Relaxed structures: Zr2CuSe4

Biaxial strain was applied to Zr2CuSe4 in the (110) plane. Positive strain is tensile. Indices refer to the conventional cell of the ordered crystal (Fd-3m). The atoms and the rest of the lattice relaxed, so that the only stress is the imposed one.

Zr2CuSe4 (Fd-3m), -0.5% biaxial strain in the (110) plane, relaxed in PBEsol (VASP):
{"group": "Imma", "cell": {"a": 7.591, "b": 7.676, "c": 10.735}, "sites": [["Cu", "4e", 0, 0.25, 0.3732], ["Se", "8h", 0, 0.0021, 0.7499], ["Se", "8i", 0.2481, 0.25, 0.0003], ["Zr", "4a", 0, 0, 0], ["Zr", "4d", 0.25, 0.25, 0.75]]}

Zr2CuSe4 (Fd-3m), +0.5% biaxial strain in the (110) plane, relaxed in PBEsol (VASP):
{"group": "Imma", "cell": {"a": 7.586, "b": 7.667, "c": 10.843}, "sites": [["Cu", "4e", 0, 0.25, 0.3734], ["Se", "8h", 0, 0.0008, 0.7516], ["Se", "8i", 0.2494, 0.25, 0.9986], ["Zr", "4a", 0, 0, 0], ["Zr", "4d", 0.25, 0.25, 0.75]]}

Zr2CuSe4 (Fd-3m), +1% biaxial strain in the (110) plane, relaxed in PBEsol (VASP):
{"group": "Imma", "cell": {"a": 7.542, "b": 7.705, "c": 10.897}, "sites": [["Cu", "4e", 0, 0.25, 0.3718], ["Se", "8h", 0, 0.0003, 0.7526], ["Se", "8i", 0.2499, 0.25, 0.5021], ["Zr", "4a", 0, 0, 0], ["Zr", "4d", 0.25, 0.25, 0.75]]}

Zr2CuSe4 (Fd-3m), +1% biaxial strain in the (110) plane, other dimensions held, relaxed in PBEsol (VASP):
{"group": "Imma", "cell": {"a": 7.629, "b": 7.705, "c": 10.897}, "sites": [["Cu", "4e", 0, 0.25, 0.6264], ["Se", "8h", 0, 0.0015, 0.2482], ["Se", "8i", 0.2487, 0.25, 0.0016], ["Zr", "4a", 0, 0, 0], ["Zr", "4c", 0.25, 0.25, 0.25]]}
